NaSr3Ta2O9 (P-3m1)

NaSr3Ta2O9 was built from NaBa3Ta2O9 (P-3m1) by replacing Ba by Sr.

How was it computed?
Structure relaxed by r2SCAN in a DFT program. Relaxed separately: the hybrid HSE06 and PBEsol.

Computing times, on virtual CPUs of a shared AMD EPYC server
Method | k-points | One run
r2SCAN | 7×7×5 | 64 s on 1 CPU
PBEsol | 7×7×5 | 30 s on 1 CPU
r2SCAN (second run) | 7×7×5 | 38 s on 1 CPU
HSE06 | 7×7×5 | 43 s on 8 CPUs
One run is the wall time to compute the 15-atom cell from scratch, at fixed geometry with those k-points, plus any analysis of its bands, orbitals and charges, which differs between methods.

A machine-learned potential finds that this structure, once disturbed, distorts and gains at least 41 meV per atom. HSE06 tends to make a metal's bands too wide and its moments too large, so a GGA is often nearer to measurement. The density of states is a broadened average over interpolated bands, and can be 20% or more from the value at the Fermi level itself.

Where are the atoms?
The crystal is trigonal (P-3m1). Its primitive cell in extended XYZ format, in Å:
15
Lattice="5.7497 0 0 -2.8749 4.9794 0 0 0 7.1561" pbc="T T T"
O 2.875 0 3.578
O -1.437 2.49 3.578
O 1.437 2.49 3.578
O -1.374 4.113 5.842
O 4.249 0.866 1.314
O 0 1.733 5.842
O 2.875 3.247 1.314
O 1.374 4.113 5.842
O 1.501 0.866 1.314
Na 0 0 0
Sr 0 0 3.578
Sr 0 3.32 1.1
Sr 2.875 1.66 6.056
Ta 0 3.32 4.802
Ta 2.875 1.66 2.354

What does the calculation predict?
Property | r2SCAN | HSE06 | PBEsol
Formation energy (eV/atom) | −2.948 | −2.709 | −2.753
Volume per atom (Å³) | 13.66 | 13.70 | 13.53
Density of states within 0.4 eV of E_F (states/eV per atom) | 0.55 | 0.43 | 0.57
Highest phonon at Γ (cm⁻¹) | n/a | n/a | 852

It has no band gap in r2SCAN, and the states at the Fermi level are mainly O p. It has none in HSE06 either.

What is known of its stability?
At 0 K, PBEsol finds it unstable, with imaginary vibration at the zone centre (down to 139i cm⁻¹).